Relaxed structures: SrCaO2

In SrCaO2, one O atom in 16 (next to 2 Ca and 4 Sr) was replaced by N, F or P. All runs used one cell of 32 atoms, in which the atoms and the lattice relaxed.

SrCaO2 (P4/mmm), relaxed in r2SCAN:
{"group": "P4/mmm", "cell": {"a": 3.534, "c": 4.993}, "sites": [["Ca", "1d", 0.5, 0.5, 0.5], ["O", "1b", 0, 0, 0.5], ["O", "1c", 0.5, 0.5, 0], ["Sr", "1a", 0, 0, 0]]}

N substituting for O (next to 2 Ca and 4 Sr) in SrCaO2 (P4/mmm), 1 in 16, spin-polarized, relaxed in r2SCAN:
{"group": "I4/mmm", "cell": {"a": 10.008, "c": 10.023}, "sites": [["Ca", "4d", 0, 0.5, 0.25], ["Ca", "4e", 0, 0, 0.2534], ["Ca", "8f", 0.25, 0.25, 0.25], ["N", "2a", 0, 0, 0], ["O", "2b", 0, 0, 0.5], ["O", "4c", 0, 0.5, 0], ["O", "8h", 0.2498, 0.2498, 0.5], ["O", "16n", 0, 0.2516, 0.2508], ["Sr", "8i", 0, 0.2527, 0], ["Sr", "8j", 0, 0.2499, 0.5]]}

N substituting for O (next to 2 Ca and 4 Sr) in SrCaO2 (P4/mmm), 1 in 16, spin-polarized, relaxed in PBEsol:
{"group": "I4/mmm", "cell": {"a": 9.938, "c": 9.958}, "sites": [["Ca", "4d", 0, 0.5, 0.25], ["Ca", "4e", 0, 0, 0.253], ["Ca", "8f", 0.25, 0.25, 0.25], ["N", "2a", 0, 0, 0], ["O", "2b", 0, 0, 0.5], ["O", "4c", 0, 0.5, 0], ["O", "8h", 0.2498, 0.2498, 0.5], ["O", "16n", 0, 0.2516, 0.2507], ["Sr", "8i", 0, 0.2523, 0], ["Sr", "8j", 0, 0.2498, 0.5]]}

N substituting for O (next to 2 Ca and 4 Sr) in SrCaO2 (P4/mmm), 1 in 16, spin-polarized, relaxed in r2SCAN+D3(BJ)-ATM:
{"group": "I4/mmm", "cell": {"a": 9.976, "c": 9.992}, "sites": [["Ca", "4d", 0, 0.5, 0.25], ["Ca", "4e", 0, 0, 0.2535], ["Ca", "8f", 0.25, 0.25, 0.25], ["N", "2a", 0, 0, 0], ["O", "2b", 0, 0, 0.5], ["O", "4c", 0, 0.5, 0], ["O", "8h", 0.2498, 0.2498, 0.5], ["O", "16n", 0, 0.2515, 0.2507], ["Sr", "8i", 0, 0.2527, 0], ["Sr", "8j", 0, 0.2499, 0.5]]}

N substituting for O (next to 2 Ca and 4 Sr) in SrCaO2 (P4/mmm), 1 in 16, spin-polarized, relaxed in HSE06:
{"group": "I4/mmm", "cell": {"a": 10.006, "c": 10.014}, "sites": [["Ca", "4d", 0, 0.5, 0.25], ["Ca", "4e", 0, 0, 0.2535], ["Ca", "8f", 0.25, 0.25, 0.25], ["N", "2a", 0, 0, 0], ["O", "2b", 0, 0, 0.5], ["O", "4c", 0, 0.5, 0], ["O", "8h", 0.2498, 0.2498, 0.5], ["O", "16n", 0, 0.2515, 0.2507], ["Sr", "8i", 0, 0.2531, 0], ["Sr", "8j", 0, 0.2499, 0.5]]}

F substituting for O (next to 2 Ca and 4 Sr) in SrCaO2 (P4/mmm), 1 in 16, spin-polarized, relaxed in r2SCAN:
{"group": "I4/mmm", "cell": {"a": 9.981, "c": 10.017}, "sites": [["Ca", "4d", 0, 0.5, 0.25], ["Ca", "4e", 0, 0, 0.2632], ["Ca", "8f", 0.25, 0.25, 0.25], ["F", "2a", 0, 0, 0], ["O", "2b", 0, 0, 0.5], ["O", "4c", 0, 0.5, 0], ["O", "8h", 0.2485, 0.2485, 0], ["O", "16n", 0, 0.2476, 0.2491], ["Sr", "8i", 0, 0.2557, 0], ["Sr", "8j", 0, 0.2507, 0.5]]}

F substituting for O (next to 2 Ca and 4 Sr) in SrCaO2 (P4/mmm), 1 in 16, spin-polarized, relaxed in PBEsol:
{"group": "I4/mmm", "cell": {"a": 9.915, "c": 9.947}, "sites": [["Ca", "4d", 0, 0.5, 0.25], ["Ca", "4e", 0, 0, 0.2633], ["Ca", "8f", 0.25, 0.25, 0.25], ["F", "2a", 0, 0, 0], ["O", "2b", 0, 0, 0.5], ["O", "4c", 0, 0.5, 0], ["O", "8h", 0.2485, 0.2485, 0], ["O", "16n", 0, 0.2478, 0.2492], ["Sr", "8i", 0, 0.2558, 0], ["Sr", "8j", 0, 0.2508, 0.5]]}

F substituting for O (next to 2 Ca and 4 Sr) in SrCaO2 (P4/mmm), 1 in 16, spin-polarized, relaxed in r2SCAN+D3(BJ)-ATM:
{"group": "I4/mmm", "cell": {"a": 9.949, "c": 9.985}, "sites": [["Ca", "4d", 0, 0.5, 0.25], ["Ca", "4e", 0, 0, 0.2629], ["Ca", "8f", 0.25, 0.25, 0.25], ["F", "2a", 0, 0, 0], ["O", "2b", 0, 0, 0.5], ["O", "4c", 0, 0.5, 0], ["O", "8h", 0.2485, 0.2485, 0], ["O", "16n", 0, 0.2476, 0.2491], ["Sr", "8i", 0, 0.2556, 0], ["Sr", "8j", 0, 0.2507, 0.5]]}

P substituting for O (next to 2 Ca and 4 Sr) in SrCaO2 (P4/mmm), 1 in 16, spin-polarized, relaxed in r2SCAN:
{"group": "I4/mmm", "cell": {"a": 10.178, "c": 10.102}, "sites": [["Ca", "4d", 0, 0.5, 0.25], ["Ca", "4e", 0, 0, 0.268], ["Ca", "8f", 0.25, 0.25, 0.25], ["O", "2b", 0, 0, 0.5], ["O", "4c", 0, 0.5, 0], ["O", "8h", 0.2477, 0.2477, 0.5], ["O", "16n", 0, 0.2562, 0.2535], ["P", "2a", 0, 0, 0], ["Sr", "8i", 0, 0.268, 0], ["Sr", "8j", 0, 0.2502, 0.5]]}

P substituting for O (next to 2 Ca and 4 Sr) in SrCaO2 (P4/mmm), 1 in 16, spin-polarized, relaxed in PBEsol:
{"group": "I4/mmm", "cell": {"a": 10.104, "c": 10.033}, "sites": [["Ca", "4d", 0, 0.5, 0.25], ["Ca", "4e", 0, 0, 0.2676], ["Ca", "8f", 0.25, 0.25, 0.25], ["O", "2b", 0, 0, 0.5], ["O", "4c", 0, 0.5, 0], ["O", "8h", 0.2478, 0.2478, 0.5], ["O", "16n", 0, 0.2562, 0.2534], ["P", "2a", 0, 0, 0], ["Sr", "8i", 0, 0.2676, 0], ["Sr", "8j", 0, 0.2501, 0.5]]}

P substituting for O (next to 2 Ca and 4 Sr) in SrCaO2 (P4/mmm), 1 in 16, spin-polarized, relaxed in r2SCAN+D3(BJ)-ATM:
{"group": "I4/mmm", "cell": {"a": 10.143, "c": 10.071}, "sites": [["Ca", "4d", 0, 0.5, 0.25], ["Ca", "4e", 0, 0, 0.2679], ["Ca", "8f", 0.25, 0.25, 0.25], ["O", "2b", 0, 0, 0.5], ["O", "4c", 0, 0.5, 0], ["O", "8h", 0.2477, 0.2477, 0.5], ["O", "16n", 0, 0.2561, 0.2534], ["P", "2a", 0, 0, 0], ["Sr", "8i", 0, 0.2679, 0], ["Sr", "8j", 0, 0.2502, 0.5]]}

P substituting for O (next to 2 Ca and 4 Sr) in SrCaO2 (P4/mmm), 1 in 16, spin-polarized, relaxed in HSE06:
{"group": "I4/mmm", "cell": {"a": 10.175, "c": 10.093}, "sites": [["Ca", "4d", 0, 0.5, 0.25], ["Ca", "4e", 0, 0, 0.2683], ["Ca", "8f", 0.25, 0.25, 0.25], ["O", "2b", 0, 0, 0.5], ["O", "4c", 0, 0.5, 0], ["O", "8h", 0.2476, 0.2476, 0.5], ["O", "16n", 0, 0.2562, 0.2535], ["P", "2a", 0, 0, 0], ["Sr", "8i", 0, 0.2681, 0], ["Sr", "8j", 0, 0.2504, 0.5]]}
